Relaxed structures: InAlBN3

In InAlBN3, every In atom was replaced by Sc, Ga or Y. Each began in the structure of InAlBN3, and the atoms and the lattice relaxed within its symmetry.

InAlBN3 (P3m1), unstable to distortion according to a learned potential, relaxed in PBE (VASP):
{"group": "P3m1", "cell": {"a": 3.108, "c": 15.463}, "sites": [["Al", "1a", 0, 0, 0.001], ["Al", "1b", "1/3", "2/3", 0.1656], ["B", "1a", 0, 0, 0.3226], ["B", "1b", "1/3", "2/3", 0.8627], ["In", "1a", 0, 0, 0.6885], ["In", "1b", "1/3", "2/3", 0.4841], ["N", "1a", 0, 0, 0.1216], ["N", "1a", 0, 0, 0.4182], ["N", "1a", 0, 0, 0.8289], ["N", "1b", "1/3", "2/3", 0.2873], ["N", "1b", "1/3", "2/3", 0.6204], ["N", "1b", "1/3", "2/3", 0.9593]]}

ScAlBN3 (P3m1), unstable to distortion according to a learned potential, relaxed in PBE (VASP):
{"group": "P3m1", "cell": {"a": 3.089, "c": 15.096}, "sites": [["Al", "1a", 0, 0, 0.9978], ["Al", "1b", "1/3", "2/3", 0.1659], ["B", "1a", 0, 0, 0.3264], ["B", "1b", "1/3", "2/3", 0.8587], ["N", "1a", 0, 0, 0.1232], ["N", "1a", 0, 0, 0.4245], ["N", "1a", 0, 0, 0.8249], ["N", "1b", "1/3", "2/3", 0.2923], ["N", "1b", "1/3", "2/3", 0.6221], ["N", "1b", "1/3", "2/3", 0.9585], ["Sc", "1a", 0, 0, 0.6833], ["Sc", "1b", "1/3", "2/3", 0.4825]]}

GaAlBN3 (P3m1), unstable to distortion according to a learned potential, relaxed in PBE (VASP):
{"group": "P3m1", "cell": {"a": 2.993, "c": 14.665}, "sites": [["Al", "1a", 0, 0, 0.9949], ["Al", "1b", "1/3", "2/3", 0.1702], ["B", "1a", 0, 0, 0.336], ["B", "1b", "1/3", "2/3", 0.8459], ["Ga", "1a", 0, 0, 0.6764], ["Ga", "1b", "1/3", "2/3", 0.4917], ["N", "1a", 0, 0, 0.1228], ["N", "1a", 0, 0, 0.4394], ["N", "1a", 0, 0, 0.8102], ["N", "1b", "1/3", "2/3", 0.2997], ["N", "1b", "1/3", "2/3", 0.6234], ["N", "1b", "1/3", "2/3", 0.9493]]}

YAlBN3 (P3m1), unstable to distortion according to a learned potential, relaxed in PBE (VASP):
{"group": "P3m1", "cell": {"a": 3.19, "c": 15.584}, "sites": [["Al", "1a", 0, 0, 0.0004], ["Al", "1b", "1/3", "2/3", 0.1614], ["B", "1a", 0, 0, 0.3163], ["B", "1b", "1/3", "2/3", 0.871], ["N", "1a", 0, 0, 0.1221], ["N", "1a", 0, 0, 0.4103], ["N", "1a", 0, 0, 0.839], ["N", "1b", "1/3", "2/3", 0.2837], ["N", "1b", "1/3", "2/3", 0.6219], ["N", "1b", "1/3", "2/3", 0.9663], ["Y", "1a", 0, 0, 0.6913], ["Y", "1b", "1/3", "2/3", 0.4763]]}

GaAlBN3 (P3m1), held on the lattice of InAlBN3, relaxed in PBE (VASP):
{"group": "P3m1", "cell": {"a": 3.108, "c": 15.463}, "sites": [["Al", "1a", 0, 0, 0.9945], ["Al", "1b", "1/3", "2/3", 0.1699], ["B", "1a", 0, 0, 0.338], ["B", "1b", "1/3", "2/3", 0.848], ["Ga", "1a", 0, 0, 0.6754], ["Ga", "1b", "1/3", "2/3", 0.4905], ["N", "1a", 0, 0, 0.1225], ["N", "1a", 0, 0, 0.439], ["N", "1a", 0, 0, 0.8106], ["N", "1b", "1/3", "2/3", 0.2997], ["N", "1b", "1/3", "2/3", 0.6231], ["N", "1b", "1/3", "2/3", 0.9489]]}
